Relaxed structures: W3VSe4Te4

In W3VSe4Te4, every V atom was replaced by Ti or Sn. Each began in the structure of W3VSe4Te4, and the atoms and the lattice relaxed within its symmetry.

W3TiSe4Te4 (Pmm2), relaxed in r2SCAN+rVV10:
{"group": "Pmm2", "cell": {"a": 3.456, "b": 13.626, "c": 6.033}, "sites": [["Se", "2g", 0, 0.3796, 0.3427], ["Se", "2h", 0.5, 0.1232, 0.1587], ["Te", "2g", 0, 0.129, 0.6561], ["Te", "2h", 0.5, 0.3688, 0.8469], ["Ti", "1a", 0, 0, 0.2921], ["W", "1b", 0, 0.5, 0.6638], ["W", "1c", 0.5, 0, 0.8445], ["W", "1d", 0.5, 0.5, 0.1909]]}

W3TiSe4Te4 (Pmm2), relaxed in rVV10:
{"group": "Pmm2", "cell": {"a": 3.51, "b": 13.659, "c": 6.123}, "sites": [["Se", "2g", 0, 0.3775, 0.3439], ["Se", "2h", 0.5, 0.1249, 0.1582], ["Te", "2g", 0, 0.1306, 0.654], ["Te", "2h", 0.5, 0.3669, 0.8482], ["Ti", "1a", 0, 0, 0.2907], ["W", "1b", 0, 0.5, 0.6648], ["W", "1c", 0.5, 0, 0.8436], ["W", "1d", 0.5, 0.5, 0.1925]]}

W3SnSe4Te4 (Pmm2), unstable to distortion according to a learned potential, relaxed in rVV10:
{"group": "Pmm2", "cell": {"a": 3.557, "b": 13.636, "c": 6.486}, "sites": [["Se", "2g", 0, 0.3792, 0.347], ["Se", "2h", 0.5, 0.1265, 0.1211], ["Sn", "1a", 0, 0, 0.3227], ["Te", "2g", 0, 0.137, 0.6742], ["Te", "2h", 0.5, 0.3713, 0.8515], ["W", "1b", 0, 0.5, 0.6612], ["W", "1c", 0.5, 0, 0.8311], ["W", "1d", 0.5, 0.5, 0.1975]]}

W3SnSe4Te4 (Pmm2), held on the lattice of W3VSe4Te4, relaxed in r2SCAN+rVV10:
{"group": "Pmm2", "cell": {"a": 3.43, "b": 13.643, "c": 5.948}, "sites": [["Se", "2g", 0, 0.3795, 0.3212], ["Se", "2h", 0.5, 0.1608, 0.1444], ["Sn", "1a", 0, 0, 0.3024], ["Te", "2g", 0, 0.1261, 0.69], ["Te", "2h", 0.5, 0.3682, 0.8231], ["W", "1b", 0, 0.5, 0.6432], ["W", "1c", 0.5, 0, 0.9298], ["W", "1d", 0.5, 0.5, 0.1671]]}

W3SnSe4Te4 (Pmm2), held on the lattice of W3VSe4Te4, relaxed in rVV10:
{"group": "Pmm2", "cell": {"a": 3.485, "b": 13.686, "c": 6.042}, "sites": [["Se", "2g", 0, 0.3777, 0.3139], ["Se", "2h", 0.5, 0.1643, 0.1491], ["Sn", "1a", 0, 0, 0.3108], ["Te", "2g", 0, 0.1281, 0.6995], ["Te", "2h", 0.5, 0.3668, 0.8152], ["W", "1b", 0, 0.5, 0.6353], ["W", "1c", 0.5, 0, 0.9384], ["W", "1d", 0.5, 0.5, 0.16]]}
